Computed properties of LuHBrI (P3m1)

This crystal was built from YHBrI (P-3m1) by replacing Y by Lu, then rearranging the Br and I atoms into a pattern of space group P3m1.

How was it computed?
We optimised the atoms and lattice with plane-wave HSE06+D3 in VASP, keeping the symmetry. We then ran r2SCAN (VASP) on the result. For comparison we relaxed it with r2SCAN+D3(BJ) (VASP).

Computing times, on virtual CPUs of a shared Intel Xeon server
Method | k-points | One run
HSE06+D3 (VASP) | 4×4×1 | 9.9 min on 16 CPUs
r2SCAN+D3(BJ) (VASP) | 8×8×1 | 4.3 min on 6 CPUs
r2SCAN (VASP) | 8×8×1 | 45 min on 2 CPUs
revPBE0 (VASP) | 4×4×1 | 7.6 min on 16 CPUs
One run is the wall time to compute the 16-atom cell from scratch, at fixed geometry with those k-points, plus any analysis of its bands, orbitals and charges, which differs between methods. Semilocal runs correct the energies, forces and stresses of HSE06+D3 (VASP) and revPBE0 (VASP) for a coarse k-mesh, and a single run's time leaves them out.

Spin-orbit coupling is left out of the properties listed below, though the crystal holds I. The formation energy's elemental references include the Br2 molecule and the I2 molecule. HSE06+D3 (VASP): In tests on layered crystals, this functional mostly had a layer's own lattice within 1%, but put the layers 2 to 3% too far apart. The HSE06+D3 k-mesh is coarse, which can put its gap about 0.05 eV off.

Where are the atoms?
The crystal is trigonal, P3m1 (No. 156), with a = 3.832 Å, c = 30.134 Å. Its sites are H 1b (1/3, 2/3, 0.1153), 1b (1/3, 2/3, 0.6294), 1c (2/3, 1/3, 0.3790), 1c (2/3, 1/3, 0.8791); Br 1b (1/3, 2/3, 0.4415), 1b (1/3, 2/3, 0.9416), 1c (2/3, 1/3, 0.0527), 1c (2/3, 1/3, 0.6920); I 1c (2/3, 1/3, 0.5604), 1b (1/3, 2/3, 0.3099), 1b (1/3, 2/3, 0.8101), 1c (2/3, 1/3, 0.1843); Lu 1a (0, 0, 0.1140), 1a (0, 0, 0.6305), 1a (0, 0, 0.3800), 1a (0, 0, 0.8802).

What does the calculation predict?
Property | HSE06+D3 | r2SCAN+D3(BJ) | r2SCAN
Band gap (eV) | 4.10 | 3.50 | 3.55
Formation energy (eV/atom) | n/a | −1.635 | n/a
Volume per atom (Å³) | 23.95 | 23.22 | n/a
Harmonic-mean electron mass (m_e) | n/a | 0.893 | n/a

In HSE06+D3 the gap is indirect.